Relaxed structures: CuO

Films of CuO with (101) faces were cut to different thicknesses. Each has the bulk's composition, and bare surfaces. The in-plane lattice was held at the bulk's, and all atoms relaxed.

The (101) surface of CuO (P42/mmc), 5.1 Å film, relaxed in PBE (Quantum ESPRESSO):
8
Lattice="5.9407 0 0 0 2.9441 0 0 0 16.8355" pbc="T T F"
O 5.529 1.472 6.619
Cu 4.373 0 6.98
Cu 1.322 1.472 7.215
O 3.179 1.472 7.374
O 1.198 1.472 9.462
Cu 3.054 1.472 9.621
Cu 0.004 0 9.855
O 4.788 1.472 10.216

The (101) surface of CuO (P42/mmc), 10.2 Å film, relaxed in PBE (Quantum ESPRESSO):
16
Lattice="5.9407 0 0 0 2.9441 0 0 0 21.9495" pbc="T T F"
O 5.509 1.472 6.591
Cu 4.398 0 7.087
Cu 1.325 1.472 7.156
O 3.184 1.472 7.63
O 1.038 1.472 9.218
Cu 2.898 1.472 9.647
Cu 5.864 0 9.773
O 4.708 1.472 10.314
O 2.587 1.472 11.635
Cu 1.431 0 12.176
Cu 4.397 1.472 12.303
O 0.316 1.472 12.732
O 4.11 1.472 14.319
Cu 0.029 1.472 14.793
Cu 2.897 0 14.863
O 1.786 1.472 15.359
